Magnetic moments of ScNiSi3 (Cmmm)

The starting structure is Materials Project mp-3129.

Method
VASP relaxed the atoms and the lattice in PBE, with PBE PAW potentials (Si, Sc_sv, Ni_pv), a 520 eV cutoff, Gaussian smearing of 0.1 eV and 7×7×7 k-points along the computed cell's own vectors. The spins are collinear and spin–orbit coupling is left out, so no moment has an orbital part. An atom's moment is the part within a sphere round it, so the atoms' moments needn't add up to the cell's.

Computing times, on virtual CPUs of a shared server
Method | k-points | Work | Runs | Total CPU time
PBE (VASP) | 7×7×7 | 1 cell of 10 atoms, relaxed | 6 | 2.7 h
A total includes any relaxation, mostly from another method's geometry, and further runs for band edges, spin states, other properties or references, whose cells and meshes can differ.

The PBE formation energy is against the pure elements, each relaxed by the same method, and has no fitted corrections. In a test on known compounds, such values lay typically 0.05 eV per atom from measured enthalpies, and over 0.18 in one case of ten. It doesn't show whether the crystal is stable against other compounds.

Results
Property | Method and value
Net spin moment of the 10-atom cell | PBE gives 0.00 μB
Formation energy | PBE gives −0.622 eV/atom
Volume | PBE gives 15.27 Å³ per atom

In PBE the state given has no atom with a moment of 0.1 μB or more, and no gap or one of under 0.1 eV. Its spins started with sizes of 1.5 μB on Ni. The crystal was first relaxed from a start with parallel spins, and two other patterns of signs were then tried at that geometry. Both ended with much the same moments as the first. An order that wasn't tried may lie lower. The relaxation kept the symmetry of the atoms and their starting spins. Any distortions of under 0.02 Å were then averaged out.

Structure
The crystal is orthorhombic, Cmmm (No. 65), with a = 3.843 Å, b = 20.747 Å, c = 3.831 Å. These and the sites are of the conventional cell, and the computed one has 10 atoms.

Element | Site | Position | Spin moment in PBE (μB)
Si | 4j | 0, 0.2818, 1/2 | 0.00
Si | 4i | 0, 0.4433, 0 | 0.00
Si | 4j | 0, 0.0568, 1/2 | 0.00
Sc | 4i | 0, 0.1694, 0 | 0.00
Ni | 4j | 0, 0.3876, 1/2 | 0.00